Relaxed structures: TiZrS4

The amount of P in TiZrS4 was varied, by putting it in place of one S atom (site 1 of 4) in cells of 48 and 12 atoms. In each cell the atoms and the lattice relaxed.

TiZrS4 (P-3m1), relaxed in LDA (Quantum ESPRESSO):
{"group": "P-3m1", "cell": {"a": 3.468, "c": 22.052}, "sites": [["S", "2d", "1/3", "2/3", 0.1823], ["S", "2d", "1/3", "2/3", 0.4395], ["S", "2d", "1/3", "2/3", 0.6978], ["S", "2d", "1/3", "2/3", 0.9406], ["Ti", "2c", 0, 0, 0.1209], ["Zr", "2c", 0, 0, 0.3709]]}

TiZrS4 (P-3m1), relaxed in optB88-vdW (SIESTA):
{"group": "P-3m1", "cell": {"a": 3.556, "c": 22.972}, "sites": [["S", "2d", "1/3", "2/3", 0.1809], ["S", "2d", "1/3", "2/3", 0.4373], ["S", "2d", "1/3", "2/3", 0.6949], ["S", "2d", "1/3", "2/3", 0.9385], ["Ti", "2c", 0, 0, 0.1212], ["Zr", "2c", 0, 0, 0.3712]]}

P substituting for S (site 1 of 4) in TiZrS4 (P-3m1), 3.12% P, relaxed in r2SCAN+D3(BJ) (VASP):
{"group": "P3m1", "cell": {"a": 7.101, "c": 22.76}, "sites": [["P", "1a", 0, 0, 0.8183], ["S", "1a", 0, 0, 0.0609], ["S", "1a", 0, 0, 0.3056], ["S", "1a", 0, 0, 0.5642], ["S", "1b", "1/3", "2/3", 0.1788], ["S", "1b", "1/3", "2/3", 0.4371], ["S", "1b", "1/3", "2/3", 0.6955], ["S", "1b", "1/3", "2/3", 0.938], ["S", "3d", 0.0001, 0.5001, 0.3056], ["S", "3d", 0.0001, 0.5001, 0.0607], ["S", "3d", 0.3311, 0.1655, 0.6963], ["S", "3d", 0.3334, 0.1667, 0.437], ["S", "3d", 0.3336, 0.1668, 0.1788], ["S", "3d", 0.3342, 0.1671, 0.9378], ["S", "3d", 0.5007, 0.0013, 0.8197], ["S", "3d", 0.5009, 0.0018, 0.5648], ["Ti", "1c", "2/3", "1/3", 0.1197], ["Ti", "1c", "2/3", "1/3", 0.8769], ["Ti", "3d", 0.1652, 0.3305, 0.879], ["Ti", "3d", 0.1666, 0.3332, 0.1198], ["Zr", "1c", "2/3", "1/3", 0.3713], ["Zr", "1c", "2/3", "1/3", 0.6314], ["Zr", "3d", 0.1667, 0.3333, 0.3714], ["Zr", "3d", 0.1667, 0.3334, 0.63]]}

P substituting for S (site 1 of 4) in TiZrS4 (P-3m1), 3.12% P, relaxed in PBE+D3(BJ) (VASP):
{"group": "P3m1", "cell": {"a": 7.018, "c": 22.204}, "sites": [["P", "1a", 0, 0, 0.8149], ["S", "1a", 0, 0, 0.0584], ["S", "1a", 0, 0, 0.3029], ["S", "1a", 0, 0, 0.5616], ["S", "1b", "1/3", "2/3", 0.1812], ["S", "1b", "1/3", "2/3", 0.4397], ["S", "1b", "1/3", "2/3", 0.6983], ["S", "1b", "1/3", "2/3", 0.9399], ["S", "3d", 0.0001, 0.5001, 0.0581], ["S", "3d", 0.0002, 0.5001, 0.3028], ["S", "3d", 0.3293, 0.1646, 0.6995], ["S", "3d", 0.3334, 0.1667, 0.94], ["S", "3d", 0.3335, 0.1668, 0.4396], ["S", "3d", 0.3336, 0.1668, 0.1811], ["S", "3d", 0.501, 0.0019, 0.8173], ["S", "3d", 0.5015, 0.003, 0.5625], ["Ti", "1c", "2/3", "1/3", 0.1199], ["Ti", "1c", "2/3", "1/3", 0.8774], ["Ti", "3d", 0.1654, 0.3308, 0.8786], ["Ti", "3d", 0.1667, 0.3334, 0.1198], ["Zr", "1c", "2/3", "1/3", 0.3711], ["Zr", "1c", "2/3", "1/3", 0.6324], ["Zr", "3d", 0.1667, 0.3333, 0.3713], ["Zr", "3d", 0.1667, 0.3335, 0.63]]}

P substituting for S (site 1 of 4) in TiZrS4 (P-3m1), 3.12% P, relaxed in optB88-vdW (SIESTA):
{"group": "P3m1", "cell": {"a": 7.118, "c": 22.769}, "sites": [["P", "1a", 0, 0, 0.8167], ["S", "1a", 0, 0, 0.06], ["S", "1a", 0, 0, 0.3048], ["S", "1a", 0, 0, 0.563], ["S", "1b", "1/3", "2/3", 0.1802], ["S", "1b", "1/3", "2/3", 0.4381], ["S", "1b", "1/3", "2/3", 0.6961], ["S", "1b", "1/3", "2/3", 0.9389], ["S", "3d", 0.0001, 0.5, 0.3048], ["S", "3d", 0.0001, 0.5001, 0.0598], ["S", "3d", 0.3308, 0.1654, 0.6969], ["S", "3d", 0.3334, 0.1667, 0.438], ["S", "3d", 0.3335, 0.1668, 0.1802], ["S", "3d", 0.3336, 0.1668, 0.9389], ["S", "3d", 0.501, 0.002, 0.5636], ["S", "3d", 0.5011, 0.0021, 0.8186], ["Ti", "1c", "2/3", "1/3", 0.1201], ["Ti", "1c", "2/3", "1/3", 0.8769], ["Ti", "3d", 0.1651, 0.3303, 0.8789], ["Ti", "3d", 0.1667, 0.3333, 0.1201], ["Zr", "1c", "2/3", "1/3", 0.3714], ["Zr", "1c", "2/3", "1/3", 0.6312], ["Zr", "3d", 0.1667, 0.3333, 0.3715], ["Zr", "3d", 0.1667, 0.3335, 0.6296]]}

P substituting for S (site 1 of 4) in TiZrS4 (P-3m1), 12.5% P, relaxed in r2SCAN+D3(BJ) (VASP):
12
Lattice="3.5574 0 0 -1.7787 3.0808 0 0 0 22.6712" pbc="T T T"
S 1.779 1.027 1.356
Ti 0 0 2.699
S 0 2.054 4.039
S 1.779 1.027 6.938
Zr 0 0 8.431
S 0 2.054 9.923
S 1.779 1.027 12.835
Zr 0 0 14.324
S 0 2.054 15.828
P 1.779 1.027 18.53
Ti 0 0 19.918
S 0 2.054 21.206

P substituting for S (site 1 of 4) in TiZrS4 (P-3m1), 12.5% P, relaxed in PBE+D3(BJ) (VASP):
12
Lattice="3.5017 0 0 -1.7508 3.0325 0 0 0 22.1484" pbc="T T T"
S 1.751 1.011 1.27
Ti 0 0 2.643
S 0 2.022 4.007
S 1.751 1.011 6.721
Zr 0 0 8.244
S 0 2.022 9.765
S 1.751 1.011 12.489
Zr 0 0 14.004
S 0 2.022 15.552
P 1.751 1.011 17.986
Ti 0 0 19.444
S 0 2.022 20.764

P substituting for S (site 1 of 4) in TiZrS4 (P-3m1), 12.5% P, relaxed in LDA (Quantum ESPRESSO):
12
Lattice="3.4665 0 0 -1.7332 3.0021 0 0 0 21.8573" pbc="T T T"
S 1.733 1.001 1.249
Ti 0 0 2.61
S 0 2.001 3.96
S 1.733 1.001 6.617
Zr 0 0 8.132
S 0 2.001 9.646
S 1.733 1.001 12.309
Zr 0 0 13.816
S 0 2.001 15.361
P 1.733 1.001 17.76
Ti 0 0 19.192
S 0 2.001 20.49

P substituting for S (site 1 of 4) in TiZrS4 (P-3m1), 12.5% P, relaxed in optB88-vdW (SIESTA):
12
Lattice="3.5651 0 0 -1.7826 3.0875 0 0 0 22.7122" pbc="T T T"
S 1.783 1.029 1.352
Ti 0 0 2.723
S 0 2.058 4.088
S 1.783 1.029 6.933
Zr 0 0 8.447
S 0 2.058 9.96
S 1.783 1.029 12.817
Zr 0 0 14.326
S 0 2.058 15.854
P 1.783 1.029 18.534
Ti 0 0 19.959
S 0 2.058 21.28
